Relaxed structures: IrNi3Si2

One point defect at a time was put into IrNi3Si2: Si vacancy (next to 4 Ir and 5 Ni); Si vacancy (next to 1 Ir and 8 Ni); Ir vacancy. The perfect cell has 24 atoms. Its lattice was held, and the atoms relaxed.

A neutral Si vacancy (next to 4 Ir and 5 Ni) in IrNi3Si2 (Pmc21), 24-atom cell, relaxed in r2SCAN:
23
Lattice="3.6395 0 5.5204 -3.6395 0 5.5204 0 -6.9049 0" pbc="T T T"
Ni 0 -2.064 0.593
Si 0 -4.34 1.151
Ni 0 -0.467 2.771
Ni 0 -4.836 3.355
Si -1.834 -6.035 3.923
Si 1.834 -6.035 3.923
Si 0 -2.59 3.912
Ni -1.825 -1.277 4.475
Ni 1.825 -1.277 4.475
Ir -1.823 -3.915 5.105
Ir 1.823 -3.915 5.105
Ni 0 -6.486 5.494
Ni 0 -2.165 6.131
Si -1.792 -0.832 6.706
Si 1.792 -0.832 6.706
Ni -1.747 -5.579 7.181
Ni 1.747 -5.579 7.181
Ir -1.826 -2.982 7.858
Ir 1.826 -2.982 7.858
Ni 0 -0.471 8.29
Ni 0 -4.798 8.777
Si 0 -2.636 9.424
Ni 0 -6.406 11.031

A neutral Si vacancy (next to 4 Ir and 5 Ni) in IrNi3Si2 (Pmc21), 24-atom cell, relaxed in PBEsol:
23
Lattice="3.6645 0 5.4028 -3.6645 0 5.4028 0 -6.9561 0" pbc="T T T"
Ni 0 -2.103 0.611
Si 0 -4.424 1.084
Ni 0 -0.397 2.694
Ni 0 -4.847 3.306
Si 0 -2.562 3.776
Si -1.841 -6.044 3.883
Si 1.841 -6.044 3.883
Ni -1.841 -1.27 4.345
Ni 1.841 -1.27 4.345
Ir -1.821 -3.892 5.004
Ir 1.821 -3.892 5.004
Ni 0 -6.587 5.369
Ni 0 -2.188 6.016
Si -1.806 -0.872 6.595
Si 1.806 -0.872 6.595
Ni -1.756 -5.645 7.008
Ni 1.756 -5.645 7.008
Ir -1.83 -3.066 7.681
Ir 1.83 -3.066 7.681
Ni 0 -0.411 8.11
Ni 0 -4.829 8.627
Si 0 -2.628 9.2
Ni 0 -6.527 10.8

A neutral Si vacancy (next to 1 Ir and 8 Ni) in IrNi3Si2 (Pmc21), 24-atom cell, relaxed in r2SCAN:
23
Lattice="3.6395 0 5.5204 -3.6395 0 5.5204 0 -6.9049 0" pbc="T T T"
Ni 0.006 -2.1 0.56
Si 0.004 -4.38 1.139
Ni -0.122 -0.478 2.686
Ni 0.052 -4.849 3.398
Si -1.82 -6.069 3.908
Si 0.005 -2.552 3.871
Ni 1.82 -1.15 4.317
Ni -1.82 -1.296 4.491
Ir -1.82 -3.975 5.116
Ir 1.82 -3.841 5.094
Ni -3.573 -6.458 5.572
Ni -0.066 -6.458 5.572
Ni -0.006 -2.1 6.081
Si 1.82 -0.815 6.553
Si -0.004 -4.38 6.659
Si -1.82 -0.823 6.754
Ni 1.82 -5.594 7.198
Ni -1.82 -5.651 7.385
Ir 1.82 -2.954 7.84
Ir -1.82 -3 7.856
Ni 0.122 -0.478 8.207
Ni -0.052 -4.849 8.918
Si -0.005 -2.552 9.391

A neutral Si vacancy (next to 1 Ir and 8 Ni) in IrNi3Si2 (Pmc21), 24-atom cell, relaxed in PBEsol:
23
Lattice="3.6645 0 5.4028 -3.6645 0 5.4028 0 -6.9561 0" pbc="T T T"
Ni 0.01 -2.134 0.588
Si 0.002 -4.462 1.072
Ni -0.118 -0.408 2.642
Ni 0.044 -4.857 3.346
Si 0.009 -2.523 3.761
Si -1.832 -6.084 3.858
Ni 1.832 -1.137 4.184
Ni -1.832 -1.287 4.388
Ir -1.832 -3.946 5.006
Ir 1.832 -3.834 4.989
Ni -3.623 -6.564 5.422
Ni -0.041 -6.564 5.422
Ni -0.01 -2.134 5.991
Si 1.832 -0.856 6.441
Si -0.002 -4.462 6.475
Si -1.832 -0.856 6.657
Ni 1.832 -5.656 7.017
Ni -1.832 -5.709 7.23
Ir -1.832 -3.086 7.692
Ir 1.832 -3.028 7.69
Ni 0.118 -0.408 8.045
Ni -0.044 -4.857 8.749
Si -0.009 -2.523 9.164

A neutral Ir vacancy in IrNi3Si2 (Pmc21), 24-atom cell, relaxed in r2SCAN:
23
Lattice="3.6395 0 5.5204 -3.6395 0 5.5204 0 -6.9049 0" pbc="T T T"
Ni -0.001 -2.095 0.562
Si -0.019 -4.323 1.122
Ni -0.021 -0.5 2.743
Ni 0.026 -4.823 3.359
Si -1.82 -6.077 3.901
Si 0.015 -2.598 3.896
Si 1.82 -6.018 4.031
Ni -1.82 -1.294 4.467
Ni 1.82 -1.3 4.465
Ir -1.82 -3.966 5.09
Ni 0 -6.407 5.511
Ni 0.001 -2.095 6.083
Si 0.019 -4.323 6.642
Si -1.82 -0.819 6.694
Si 1.82 -0.849 6.668
Ni 1.82 -5.605 7.17
Ni -1.82 -5.613 7.294
Ir 1.82 -2.991 7.811
Ir -1.82 -2.932 7.867
Ni 0.021 -0.5 8.264
Ni -0.026 -4.823 8.879
Si -0.015 -2.598 9.417
Ni 0 -6.407 11.031

A neutral Ir vacancy in IrNi3Si2 (Pmc21), 24-atom cell, relaxed in PBEsol:
23
Lattice="3.6645 0 5.4028 -3.6645 0 5.4028 0 -6.9561 0" pbc="T T T"
Ni 0.005 -2.111 0.577
Si -0.03 -4.376 1.055
Ni -0.014 -0.451 2.696
Ni 0.026 -4.848 3.308
Si -1.832 -6.105 3.834
Si 0.02 -2.595 3.791
Si 1.832 -6.034 3.99
Ni -1.832 -1.299 4.344
Ni 1.832 -1.297 4.356
Ir -1.832 -3.952 4.973
Ni -3.655 -6.501 5.39
Ni -0.009 -6.501 5.39
Ni -0.005 -2.111 5.979
Si 0.03 -4.376 6.458
Si 1.832 -0.882 6.569
Si -1.832 -0.835 6.584
Ni 1.832 -5.66 6.98
Ni -1.832 -5.65 7.124
Ir 1.832 -3.067 7.633
Ir -1.832 -2.996 7.698
Ni 0.014 -0.451 8.098
Ni -0.026 -4.848 8.711
Si -0.02 -2.595 9.194
